YMnSb (Pnma)

The starting structure is that of CeRhAs (Pnma), with Rh replaced by Mn, As replaced by Sb, and Ce replaced by Y.

VASP relaxed the atoms and the lattice in PBE, with PBE PAW potentials (Mn_pv, Y_sv, Sb), a 520 eV cutoff, Gaussian smearing of 0.1 eV and 4×6×3 k-points along the computed cell's own vectors. The spins are collinear and spin–orbit coupling is left out, so no moment has an orbital part. An atom's moment is the part within a sphere round it, so the atoms' moments needn't add up to the cell's. In a test, such moments on V to Ni lay typically 0.2 to 0.4 μB from measured ordered moments. In a test, a search of spin orders like the one below ended with antiparallel spins for three in four known antiferromagnets, and with parallel ones for seven in eight ferromagnets.

Computing times, on virtual CPUs of a shared Intel Xeon server
Method | k-points | Work | Runs | Total CPU time
PBE (VASP) | 4×6×3 | 1 cell of 12 atoms, relaxed | 7 | 5.6 h
A total includes any relaxation, mostly from another method's geometry, and further runs for band edges, spin states, other properties or references, whose cells and meshes can differ.

The atoms moved far, or the cell changed much in shape, as it relaxed. So its bonds may not be those of the starting structure. The PBE formation energy is against the pure elements, each relaxed by the same method, and has no fitted corrections. In a test on known compounds, such values lay typically 0.05 eV per atom from measured enthalpies, and over 0.18 in one case of ten. It doesn't show whether the crystal is stable against other compounds.

The crystal is orthorhombic, Pnma (No. 62), with a = 7.462 Å, b = 4.280 Å, c = 8.324 Å. These and the sites are of the conventional cell, and the computed one has 12 atoms.

Element | Site | Position | Spin moment in PBE (μB)
Mn | 4c | 0.3761, 1/4, 0.4464 | 3.26
Y | 4c | 0.0291, 3/4, 0.3165 | −0.23
Sb | 4c | 0.2398, 1/4, 0.1253 | −0.02

Property | Method and value
Net spin moment of the 12-atom cell | PBE gives 11.93 μB
Formation energy | PBE gives −0.537 eV/atom
Volume | PBE gives 22.15 Å³ per atom

In PBE the state given has parallel spins, and no gap or one of under 0.1 eV. Its spins started with sizes of 4 μB on Mn. The crystal was first relaxed from a start with parallel spins, and two other patterns of signs were then tried at that geometry. The first state is the one given. The nearest other had antiparallel spins that cancel, and lay 17 meV per atom of Mn above it. An order that wasn't tried may lie lower. The relaxation kept the symmetry of the atoms and their starting spins. Any distortions of under 0.02 Å were then averaged out.